Crystal record: VAgCd2 (P4/mmm)

VAgCd2 was derived from VCuGa2 (P4/mmm) by replacing Ga by Cd, then replacing Cu by Ag.

How was it computed?
r2SCAN: meta-GGA DFT (VASP), gave the structure
PBEsol: plane-wave DFT (VASP), relaxed for itself
LAK: meta-GGA DFT (VASP), relaxed for itself

Computing times, on virtual CPUs of a shared Intel Xeon server
Method | k-points | One run
r2SCAN (VASP) | 8×8×8 | not given
PBEsol (VASP) | 8×8×8 | not given
LAK (VASP) | 8×8×8 | not given
TM (VASP) | 8×8×8 | not given
PBEsol+DMFT (w2dynamics) | 14×12×12 | 5.4 min on 8 CPUs
One run is the wall time to compute the 8-atom cell from scratch, at fixed geometry with those k-points, plus any analysis of its bands, orbitals and charges, which differs between methods. DMFT's k-points and times are for primitive cells, which can have fewer atoms, and one run covers its bands and all the iterations of its loop.

r2SCAN tends to overstate a metal's moments. Optical values are for the mean permittivity over polarisations, from direct transitions, broadened by 0.1 eV or more, and lack excitons, local fields and phonons. They have a k-mesh of their own (12×12×12), which can leave them a few per cent off. Free electrons have Gaussian fillings of 0.2 eV here, and an assumed damping of 0.1 eV. In tests on known metals, the reflectance of orange or red light was typically 5 points off, but up to 30 in coloured ones such as copper and gold. In tests on known crystals, the index and extinction at 193 nm were typically 0.1 off, and at times 0.6. The density of states is a broadened average over interpolated bands, and can be 20% or more from the value at the Fermi level itself. Bulk VAgCd2 was computed with one antiparallel order, which can lower its symmetry. At its relaxed geometry under PBEsol, the parallel order ends about 160 meV per magnetic atom higher, and no other order was tried.

Where are the atoms?
{"space_group": "P4/mmm (No. 123)", "abc_angstrom": [4.274, 4.274, 4.102], "angles": [90, 90, 90], "sites": [["V", "1a", 0, 0, 0], ["Ag", "1c", 0.5, 0.5, 0], ["Cd", "2e", 0, 0.5, 0.5]]}

What does the calculation predict?
Property | Method and value
Formation energy (eV/atom) | r2SCAN gives 0.116, PBEsol gives 0.221, LAK gives 0.152
Volume per atom (Å³) | r2SCAN gives 18.73, PBEsol gives 17.99, LAK gives 20.33
Reflectance at 589 nm (%) | r2SCAN gives 65.8, PBEsol gives 66.6
Refractive index at 589 nm | r2SCAN gives 5.47, PBEsol gives 3.28
Extinction coefficient at 193 nm | r2SCAN gives 1.97, PBEsol gives 1.86
Density of states within 0.4 eV of E_F (states/eV per atom) | r2SCAN gives 0.47, PBEsol gives 0.62, LAK gives 0.46

It has no band gap in r2SCAN, and the states at the Fermi level are mainly V d. The machine-learned potential MACE-MPA-0 has no result, as it relaxes the crystal to another structure. Dynamical mean-field theory (PBEsol+DMFT in w2dynamics; U = 4.9 eV and J = 0.64 eV on V d) describes the paramagnet at 600 K. Such results depend on U and J. The paramagnet is a bad metal, in which d electrons of V scatter too strongly to form quasiparticles, so it has no mass enhancement. It has unscreened d moments of up to 3.8 μB.

What is known of its stability?
In r2SCAN it is unstable against its elements.